Relaxed structures: Sb2AsPO10

In Sb2AsPO10, one Sb atom in 4 was replaced by Mo or Bi. All runs used one cell of 28 atoms, in which the atoms and the lattice relaxed.

Mo substituting for Sb in Sb2AsPO10 (C2), 1 in 4, spin-polarized, relaxed in PBE (VASP):
28
Lattice="-2.9864 -0.0582 -6.2316 -5.7753 -4.2188 3.0711 -5.7457 4.2266 3.1362" pbc="T T T"
O -6.265 0.369 -4.311
As -6.914 1.424 -3.13
O -9.399 -2.426 -2.573
O -5.65 2.384 -2.488
O -3.823 -0.558 -1.99
O -7.641 0.457 -1.913
O -8.474 3.631 -1.121
O -6.725 -1.788 -0.71
O -10.195 1.847 -0.499
As -5.472 -2.775 -0.045
O -1.828 -0.788 0.022
O -9.114 -0.582 -0.004
Mo -10.868 -0.02 -0.045
Sb -7.226 0.025 0.008
Sb -3.604 -0.002 -0.029
Sb -0.056 -0.004 0.03
O -12.66 0.518 -0.044
O -5.413 0.745 -0.023
P -9.046 2.735 0.02
O -4.211 -1.818 0.634
O -7.878 1.856 0.588
O -6.188 -3.727 1.184
O -7.009 -0.594 1.934
O -10.634 0.383 1.915
O -5.202 2.438 2.438
O -8.718 -2.367 2.511
P -7.572 -1.476 3.091
O -8.064 -0.566 4.22

Bi substituting for Sb in Sb2AsPO10 (C2), 1 in 4, relaxed in PBE (VASP):
28
Lattice="-3.009 -0.075 -6.2749 -5.812 -4.3142 3.078 -5.7096 4.2151 3.1313" pbc="T T T"
Sb -3.064 -0.053 -6.223
O -6.26 0.383 -4.377
As -6.929 1.372 -3.155
O -9.556 -2.542 -2.578
O -5.67 2.276 -2.417
O -3.851 -0.622 -1.993
O -7.665 0.382 -1.966
O -8.454 3.595 -1.139
O -6.611 -1.851 -0.763
O -10.219 1.884 -0.625
O -9.008 -0.938 -0.085
Bi -10.889 -0.104 -0.083
As -5.415 -2.831 0.005
O -1.82 -0.787 -0.016
Sb -7.248 -0.079 -0.033
Sb -3.616 -0.031 -0.039
O -12.804 0.686 -0.006
O -5.444 0.686 0
P -9.041 2.692 -0.014
O -7.93 1.748 0.551
O -4.181 -1.837 0.685
O -6.203 -3.775 1.194
O -7.032 -0.732 1.904
O -10.419 0.346 1.982
O -8.788 -2.505 2.443
O -5.126 2.471 2.439
P -7.664 -1.594 3.035
O -8.264 -0.666 4.116
